Ti4Cu5Ni (P4/mmm)

Ti4Cu5Ni was derived from Ti4Co5Pt (P4/mmm; itself made from Ti4Co5Ni by substitution) by replacing Pt by Ni, then replacing Co by Cu.

How was it computed?
Structure relaxed by PBE in the program VASP. Also run on that structure: all-electron PBEsol (FLEUR). Relaxed separately: the machine-learned potential MACE-MPA-0.

Computing times, on virtual CPUs of a shared server
Method | k-points | One run
PBE (VASP) | 10×10×2 | not given
PBEsol (FLEUR) | 10×10×2 | 20 min on 4 CPUs
MACE-MPA-0 | n/a | under 1 s on 1 CPU
One run is the wall time to compute the 10-atom cell from scratch, at fixed geometry with those k-points, plus any analysis of its bands, orbitals and charges, which differs between methods.

A machine-learned potential finds that this structure, once disturbed, distorts and gains at least 30 meV per atom. The density of states is a broadened average over interpolated bands, and can be 20% or more from the value at the Fermi level itself. In a related crystal, the spin moment per atom and density of states at E_F still moved on a denser k-mesh. The spins were started parallel, and another order may lie lower.

Where are the atoms?
data_Ti4Cu5Ni
_symmetry_space_group_name_H-M 'P4/mmm'
_symmetry_Int_Tables_number 123
_cell_length_a 3.108
_cell_length_b 3.108
_cell_length_c 14.476
_cell_angle_alpha 90
_cell_angle_beta 90
_cell_angle_gamma 90
loop_
_atom_site_label
_atom_site_fract_x
_atom_site_fract_y
_atom_site_fract_z
Ti1 0.5 0.5 0.1853
Ti2 0.5 0.5 0.3945
Cu1 0 0 0.0856
Cu2 0 0 0.2883
Cu3 0 0 0.5
Ni1 0.5 0.5 0

What does the calculation predict?
Formation energy (eV/atom): PBE gives −0.048, MACE-MPA-0 gives −0.043
Spin moment per atom (μB): PBE gives 0.29, PBEsol gives 0.28
Volume per atom (Å³): PBE gives 13.98, MACE-MPA-0 gives 13.98
Density of states at E_F (states/eV per atom): PBE gives 0.91, PBEsol gives 0.99

It has no band gap in PBE. Local-orbital LDA in the program SIESTA disagrees on the density of states at E_F, giving 1.52 states/eV per atom.

What is known of its stability?
At 0 K, MACE-MPA-0 finds almost no stiffness against one strain.